Relaxed structures: HfZr2TiN4

One point defect at a time was put into HfZr2TiN4: N vacancy (next to 2 Hf, 1 Ti and 3 Zr); Hf-on-Ti antisite. The perfect cell has 32 atoms. Its lattice was held, and the atoms relaxed.

HfZr2TiN4 (I-4m2), relaxed in BEEF-vdW (VASP):
{"group": "I-4m2", "cell": {"a": 4.521, "c": 9.019}, "sites": [["Hf", "2c", 0, 0.5, 0.25], ["N", "4e", 0, 0, 0.2454], ["N", "4f", 0, 0.5, 0.0038], ["Ti", "2a", 0, 0, 0], ["Zr", "2b", 0, 0, 0.5], ["Zr", "2d", 0, 0.5, 0.75]]}

A neutral N vacancy (next to 2 Hf, 1 Ti and 3 Zr) in HfZr2TiN4 (I-4m2), 32-atom cell, relaxed in r2SCAN (VASP):
31
Lattice="-4.5015 4.5015 0 -4.5015 -4.5015 0 4.5015 0 8.9801" pbc="T T T"
Zr -2.251 -2.251 0.047
N -4.502 -2.236 0.021
Ti -4.502 0 0.03
N -4.502 2.236 0.021
Zr -2.251 2.251 0.047
Hf -4.502 -2.21 2.25
N -4.502 0 2.208
Hf -4.502 2.21 2.25
N -2.251 -2.251 2.281
Zr -6.762 0 2.252
Zr -2.241 0 2.252
N -2.251 2.251 2.281
Ti -2.251 -2.251 4.418
Ti -2.251 2.251 4.418
N -4.502 -2.238 4.478
Zr -4.502 0 4.486
N -2.259 0 4.546
Zr 0 0 4.498
N 2.259 0 4.546
N -4.502 2.238 4.478
N -2.251 -2.251 6.704
Zr 0 -2.25 6.737
Hf -2.25 0 6.736
Hf 2.25 0 6.736
N -2.251 2.251 6.704
Zr 0 2.25 6.737
N -4.502 0 6.769
N 0 0 6.77
Ti -4.502 0 8.937
N -2.243 0 8.933
N 2.243 0 8.933

A neutral N vacancy (next to 2 Hf, 1 Ti and 3 Zr) in HfZr2TiN4 (I-4m2), 32-atom cell, relaxed in PBEsol (VASP):
31
Lattice="-4.4718 4.4718 0 -4.4718 -4.4718 0 4.4718 0 8.9173" pbc="T T T"
N -4.472 -2.233 0.024
Zr -2.236 -2.236 0.041
Ti -4.472 0 0.013
N -4.472 2.233 0.024
Zr -2.236 2.236 0.041
Hf -4.472 -2.186 2.233
Zr -6.698 0 2.235
N -4.472 0 2.189
Zr -2.246 0 2.235
Hf -4.472 2.186 2.233
N -2.236 -2.236 2.273
N -2.236 2.236 2.273
N -4.472 -2.231 4.444
Ti -2.236 -2.236 4.398
N -4.472 2.231 4.444
Ti -2.236 2.236 4.398
Zr -4.472 0 4.465
N -2.238 0 4.501
Zr 0 0 4.49
N 2.238 0 4.501
N -2.236 -2.236 6.649
N -2.236 2.236 6.649
Zr 0 -2.236 6.691
N -4.472 0 6.727
Hf -2.235 0 6.69
N 0 0 6.729
Hf 2.235 0 6.69
Zr 0 2.236 6.691
Ti -4.472 0 8.839
N -2.238 0 8.884
N 2.238 0 8.884

A neutral N vacancy (next to 2 Hf, 1 Ti and 3 Zr) in HfZr2TiN4 (I-4m2), 32-atom cell, relaxed in BEEF-vdW (VASP):
31
Lattice="-4.5207 4.5207 0 -4.5207 -4.5207 0 4.5207 0 9.0189" pbc="T T T"
N -4.521 -2.251 0.022
Zr -2.26 -2.26 0.045
Ti -4.521 0 0.025
N -4.521 2.251 0.022
Zr -2.26 2.26 0.045
N -4.521 0 2.217
N -2.26 -2.26 2.29
Hf -4.521 -2.219 2.259
Zr -6.783 0 2.261
Zr -2.258 0 2.261
Hf -4.521 2.219 2.259
N -2.26 2.26 2.29
Ti -2.26 -2.26 4.44
Ti -2.26 2.26 4.44
N -4.521 -2.251 4.497
Zr -4.521 0 4.509
Zr 0 0 4.524
N -4.521 2.251 4.497
N -2.266 0 4.561
N 2.266 0 4.561
N -2.26 -2.26 6.732
N -2.26 2.26 6.732
Zr 0 -2.26 6.766
N -4.521 0 6.799
Hf -2.26 0 6.766
N 0 0 6.8
Hf 2.26 0 6.766
Zr 0 2.26 6.766
Ti -4.521 0 8.967
N -2.257 0 8.978
N 2.257 0 8.978

A neutral Hf-on-Ti antisite in HfZr2TiN4 (I-4m2), 32-atom cell, relaxed in r2SCAN (VASP):
{"group": "I-42m", "cell": {"a": 6.366, "c": 17.96}, "sites": [["Hf", "2a", 0, 0, 0], ["Hf", "8i", 0.2477, 0.2477, 0.6262], ["N", "4e", 0, 0, 0.1234], ["N", "4e", 0, 0, 0.3775], ["N", "8h", 0, 0.5, 0.1278], ["N", "8i", 0.2496, 0.2496, 0.0021], ["N", "8i", 0.2499, 0.2499, 0.248], ["Ti", "2b", 0, 0, 0.5], ["Ti", "4d", 0, 0.5, 0.25], ["Zr", "4c", 0, 0.5, 0], ["Zr", "4e", 0, 0, 0.25], ["Zr", "8i", 0.2482, 0.2482, 0.3737]]}

A neutral Hf-on-Ti antisite in HfZr2TiN4 (I-4m2), 32-atom cell, relaxed in PBEsol (VASP):
{"group": "I-42m", "cell": {"a": 6.324, "c": 17.835}, "sites": [["Hf", "2a", 0, 0, 0], ["Hf", "8i", 0.2482, 0.2482, 0.6261], ["N", "4e", 0, 0, 0.1238], ["N", "4e", 0, 0, 0.3778], ["N", "8h", 0, 0.5, 0.1281], ["N", "8i", 0.2488, 0.2488, 0.5017], ["N", "8i", 0.2499, 0.2499, 0.2484], ["Ti", "2b", 0, 0, 0.5], ["Ti", "4d", 0, 0.5, 0.25], ["Zr", "4c", 0, 0.5, 0], ["Zr", "4e", 0, 0, 0.2501], ["Zr", "8i", 0.2485, 0.2485, 0.3739]]}

A neutral Hf-on-Ti antisite in HfZr2TiN4 (I-4m2), 32-atom cell, relaxed in BEEF-vdW (VASP):
{"group": "I-42m", "cell": {"a": 6.393, "c": 18.038}, "sites": [["Hf", "2a", 0, 0, 0], ["Hf", "8i", 0.2478, 0.2478, 0.6263], ["N", "4e", 0, 0, 0.1236], ["N", "4e", 0, 0, 0.3775], ["N", "8h", 0, 0.5, 0.1278], ["N", "8i", 0.2498, 0.2498, 0.5019], ["N", "8i", 0.2499, 0.2499, 0.2481], ["Ti", "2b", 0, 0, 0.5], ["Ti", "4d", 0, 0.5, 0.25], ["Zr", "4c", 0, 0.5, 0], ["Zr", "4e", 0, 0, 0.25], ["Zr", "8i", 0.2482, 0.2482, 0.3737]]}
